Orthorhombic Ga3Al3N4As2 from first principles

This crystal was built from Ga3Al3P4As2 (Pmm2; itself made from GaAlP2 by substitution) by replacing P by N.

Method
The geometry is from r2SCAN (VASP, 520 eV cutoff) under symmetry constraints. Values from PBEsol (Quantum ESPRESSO) and the machine-learned potential PET-OMat-S follow a separate relaxation.

Computing times, on virtual CPUs of a shared Intel Xeon server
Method | k-points | One run
r2SCAN (VASP) | 10×10×2 | not given
PBEsol (Quantum ESPRESSO) | 10×10×2 | 3.7 min on 16 CPUs
PET-OMat-S | n/a | under 1 s on 1 CPU
One run is the wall time to compute the 12-atom cell from scratch, at fixed geometry with those k-points, plus any analysis of its bands, orbitals and charges, which differs between methods.

The density of states is a broadened average over interpolated bands, and can be 20% or more from the value at the Fermi level itself.

Structure
data_Ga3Al3N4As2
_symmetry_space_group_name_H-M 'Pmm2'
_symmetry_Int_Tables_number 25
_cell_length_a 3.412
_cell_length_b 3.463
_cell_length_c 14.356
_cell_angle_alpha 90
_cell_angle_beta 90
_cell_angle_gamma 90
loop_
_atom_site_label
_atom_site_fract_x
_atom_site_fract_y
_atom_site_fract_z
Al1 0.5 0.5 0.8195
Al2 0.5 0.5 0.4564
Al3 0.5 0.5 0.1806
N1 0 0.5 0.7542
N2 0 0.5 0.3899
N3 0.5 0 0.2447
N4 0 0.5 0.1181
Ga1 0 0 0.0431
Ga2 0 0 0.6786
Ga3 0 0 0.3164
As1 0.5 0 0.9313
As2 0.5 0 0.5672

Properties
Property | Method and value
Formation energy (eV/atom) | r2SCAN gives −0.650, PBEsol gives −0.553, PET-OMat-S gives −0.515
Volume per atom (Å³) | r2SCAN gives 14.14, PBEsol gives 14.11, PET-OMat-S gives 14.52
Bulk modulus (GPa) | PET-OMat-S gives 118
Density of states within 0.4 eV of E_F (states/eV per atom) | r2SCAN gives 0.10, PBEsol gives 0.14

It has no band gap in r2SCAN.

Stability
At 0 K, PET-OMat-S finds no imaginary vibration in a supercell of 48 atoms.